Ge9Si (R3m)

The starting structure is that of Ge (Fd-3m), with 1/10 of the Ge replaced by Si in one ordered arrangement.

How was it computed?
The geometry is from PBEsol (420 eV cutoff) under symmetry constraints. Single-point runs followed with the hybrid HSE06 and r2SCAN+rVV10. Values from the machine-learned potential PET-OMAD-S follow a separate relaxation.

Computing times, on virtual CPUs of a shared Intel Xeon (Granite Rapids) server
Method | k-points | One run
PBEsol | 7×7×7 | 3.8 min on 1 CPU
r2SCAN+rVV10 | 7×7×7 | 5.2 min on 1 CPU
HSE06 | 4×4×4 | 3.2 min on 4 CPUs
PET-OMAD-S | n/a | under 1 s on 1 CPU
One run is the wall time to compute the 10-atom cell from scratch, at fixed geometry with those k-points, plus any analysis of its bands, orbitals and charges, which differs between methods.

Where are the atoms?
The crystal is trigonal (R3m). Its primitive cell in POSCAR format:
Ge9Si
1.0
3.9947 0 0
1.9973 3.4595 0
0 -2.3063 16.2839
Si Ge
1 9
Direct
0 0 0.9999
0.349 0.302 0.953
0.3994 0.2012 0.8018
0.7496 0.5009 0.7513
0.7998 0.4004 0.6006
0.15 0.7 0.55
0.2003 0.5995 0.3992
0.5504 0.8991 0.3487
0.6007 0.7987 0.198
0.9509 0.0982 0.1473

Si has 4 Ge at 2.40 to 2.43 Å.

What does the calculation predict?
Property | Method and value
Band gap (eV) | PBEsol gives 0.13, HSE06 gives 0.89, r2SCAN+rVV10 gives 0.51
Formation energy (eV/atom) | PBEsol gives 0.009, PET-OMAD-S gives 0.005
Volume per atom (Å³) | PBEsol gives 22.50, PET-OMAD-S gives 22.46
Bulk modulus (GPa) | PET-OMAD-S gives 67
Harmonic-mean hole mass (m_e) | r2SCAN+rVV10 gives 0.07

The PBEsol gap is so narrow that the bands may be crossed or inverted. The tight-binding model GFN1-xTB disagrees on the volume per atom, giving 24.13 Å³.

What is known of its stability?
At 0 K, PET-OMAD-S finds no imaginary vibration in a supercell of 40 atoms.